Relaxed structures: AgAlTe2

In AgAlTe2, one Ag atom in 8 was replaced by Li, Ti or Fe. All runs used one cell of 32 atoms, in which the atoms and the lattice relaxed.

Li substituting for Ag in AgAlTe2 (I-42d), 1 in 8, relaxed in r2SCAN:
{"group": "I-4", "cell": {"a": 9.02, "c": 24.112}, "sites": [["Ag", "2a", 0, 0, 0], ["Ag", "2b", 0, 0, 0.5], ["Ag", "2c", 0, 0.5, 0.25], ["Ag", "8g", 0.2459, 0.749, 0.6259], ["Al", "4e", 0, 0, 0.2499], ["Al", "4f", 0, 0.5, 0.0004], ["Al", "8g", 0.2495, 0.7498, 0.3749], ["Li", "2d", 0, 0.5, 0.75], ["Te", "8g", 0.0098, 0.2391, 0.1872], ["Te", "8g", 0.0099, 0.7395, 0.4371], ["Te", "8g", 0.0112, 0.7387, 0.9376], ["Te", "8g", 0.0138, 0.2411, 0.6891]]}

Li substituting for Ag in AgAlTe2 (I-42d), 1 in 8, relaxed in PBEsol:
{"group": "I-4", "cell": {"a": 8.894, "c": 24.109}, "sites": [["Ag", "2a", 0, 0, 0], ["Ag", "2b", 0, 0, 0.5], ["Ag", "2c", 0, 0.5, 0.25], ["Ag", "8g", 0.2455, 0.7484, 0.6261], ["Al", "4e", 0, 0, 0.2498], ["Al", "4f", 0, 0.5, 0.0004], ["Al", "8g", 0.2491, 0.7495, 0.3751], ["Li", "2d", 0, 0.5, 0.75], ["Te", "8g", 0.0062, 0.7425, 0.4371], ["Te", "8g", 0.0066, 0.2422, 0.1872], ["Te", "8g", 0.0082, 0.7418, 0.9376], ["Te", "8g", 0.0115, 0.2437, 0.689]]}

Li substituting for Ag in AgAlTe2 (I-42d), 1 in 8, relaxed in HSE06:
{"group": "I-4", "cell": {"a": 9.025, "c": 24.126}, "sites": [["Ag", "2a", 0, 0, 0], ["Ag", "2b", 0, 0, 0.5], ["Ag", "2c", 0, 0.5, 0.25], ["Ag", "8g", 0.2458, 0.7488, 0.626], ["Al", "4e", 0, 0, 0.2498], ["Al", "4f", 0, 0.5, 0.0005], ["Al", "8g", 0.2496, 0.75, 0.3749], ["Li", "2d", 0, 0.5, 0.75], ["Te", "8g", 0.0108, 0.2382, 0.1872], ["Te", "8g", 0.0108, 0.7387, 0.437], ["Te", "8g", 0.012, 0.7377, 0.9376], ["Te", "8g", 0.0146, 0.2408, 0.6893]]}

Ti substituting for Ag in AgAlTe2 (I-42d), 1 in 8, spin-polarized, relaxed in r2SCAN:
{"group": "I-4", "cell": {"a": 9.041, "c": 24.212}, "sites": [["Ag", "2a", 0, 0, 0], ["Ag", "2b", 0, 0, 0.5], ["Ag", "2c", 0, 0.5, 0.25], ["Ag", "8g", 0.2479, 0.2491, 0.8746], ["Al", "4e", 0, 0, 0.2491], ["Al", "4f", 0, 0.5, 0.0005], ["Al", "8g", 0.2493, 0.2496, 0.1242], ["Te", "8g", 0.0092, 0.7395, 0.4372], ["Te", "8g", 0.0106, 0.7389, 0.9379], ["Te", "8g", 0.0111, 0.2412, 0.6878], ["Te", "8g", 0.0122, 0.2395, 0.1874], ["Ti", "2d", 0, 0.5, 0.75]]}

Ti substituting for Ag in AgAlTe2 (I-42d), 1 in 8, spin-polarized, relaxed in PBEsol:
{"group": "I-4", "cell": {"a": 8.908, "c": 24.233}, "sites": [["Ag", "2a", 0, 0, 0], ["Ag", "2b", 0, 0, 0.5], ["Ag", "2c", 0, 0.5, 0.25], ["Ag", "8g", 0.2472, 0.2493, 0.8743], ["Al", "4e", 0, 0, 0.2488], ["Al", "4f", 0, 0.5, 0.0007], ["Al", "8g", 0.2496, 0.2498, 0.1241], ["Te", "8g", 0.0053, 0.7429, 0.4371], ["Te", "8g", 0.0075, 0.7419, 0.938], ["Te", "8g", 0.0079, 0.2445, 0.6881], ["Te", "8g", 0.0094, 0.2429, 0.1873], ["Ti", "2d", 0, 0.5, 0.75]]}

Fe substituting for Ag in AgAlTe2 (I-42d), 1 in 8, spin-polarized, relaxed in r2SCAN:
{"group": "I-4", "cell": {"a": 8.959, "c": 24.256}, "sites": [["Ag", "2a", 0, 0, 0], ["Ag", "2b", 0, 0, 0.5], ["Ag", "2c", 0, 0.5, 0.25], ["Ag", "8g", 0.245, 0.7485, 0.6264], ["Al", "4e", 0, 0, 0.2493], ["Al", "4f", 0, 0.5, 0.0015], ["Al", "8g", 0.2479, 0.748, 0.8746], ["Fe", "2d", 0, 0.5, 0.75], ["Te", "8g", 0.0099, 0.7382, 0.9381], ["Te", "8g", 0.0102, 0.7412, 0.4362], ["Te", "8g", 0.0104, 0.2394, 0.1869], ["Te", "8g", 0.012, 0.2493, 0.6911]]}

Fe substituting for Ag in AgAlTe2 (I-42d), 1 in 8, spin-polarized, relaxed in PBEsol:
{"group": "I-4", "cell": {"a": 8.83, "c": 24.247}, "sites": [["Ag", "2a", 0, 0, 0], ["Ag", "2b", 0, 0, 0.5], ["Ag", "2c", 0, 0.5, 0.25], ["Ag", "8g", 0.2446, 0.7477, 0.6267], ["Al", "4e", 0, 0, 0.2493], ["Al", "4f", 0, 0.5, 0.002], ["Al", "8g", 0.2472, 0.2528, 0.6254], ["Fe", "2d", 0, 0.5, 0.75], ["Te", "8g", 0.0066, 0.7407, 0.9383], ["Te", "8g", 0.0068, 0.7448, 0.4358], ["Te", "8g", 0.0078, 0.2424, 0.1869], ["Te", "8g", 0.009, 0.2548, 0.6918]]}

Fe substituting for Ag in AgAlTe2 (I-42d), 1 in 8, spin-polarized, relaxed in r2SCAN+rVV10:
{"group": "I-4", "cell": {"a": 8.911, "c": 24.132}, "sites": [["Ag", "2a", 0, 0, 0], ["Ag", "2b", 0, 0, 0.5], ["Ag", "2c", 0, 0.5, 0.25], ["Ag", "8g", 0.2448, 0.7483, 0.6265], ["Al", "4e", 0, 0, 0.2493], ["Al", "4f", 0, 0.5, 0.0016], ["Al", "8g", 0.2479, 0.252, 0.6253], ["Fe", "2d", 0, 0.5, 0.75], ["Te", "8g", 0.0092, 0.7387, 0.9381], ["Te", "8g", 0.0093, 0.7418, 0.4361], ["Te", "8g", 0.0099, 0.24, 0.1869], ["Te", "8g", 0.0117, 0.2499, 0.6912]]}

Fe substituting for Ag in AgAlTe2 (I-42d), 1 in 8, spin-polarized, relaxed in HSE06:
{"group": "I-4", "cell": {"a": 8.979, "c": 24.237}, "sites": [["Ag", "2a", 0, 0, 0], ["Ag", "2b", 0, 0, 0.5], ["Ag", "2c", 0, 0.5, 0.25], ["Ag", "8g", 0.2455, 0.7488, 0.6262], ["Al", "4e", 0, 0, 0.2494], ["Al", "4f", 0, 0.5, 0.0012], ["Al", "8g", 0.2484, 0.2516, 0.6254], ["Fe", "2d", 0, 0.5, 0.75], ["Te", "8g", 0.011, 0.7375, 0.9379], ["Te", "8g", 0.0112, 0.2385, 0.187], ["Te", "8g", 0.0113, 0.7399, 0.4364], ["Te", "8g", 0.0129, 0.2464, 0.6906]]}
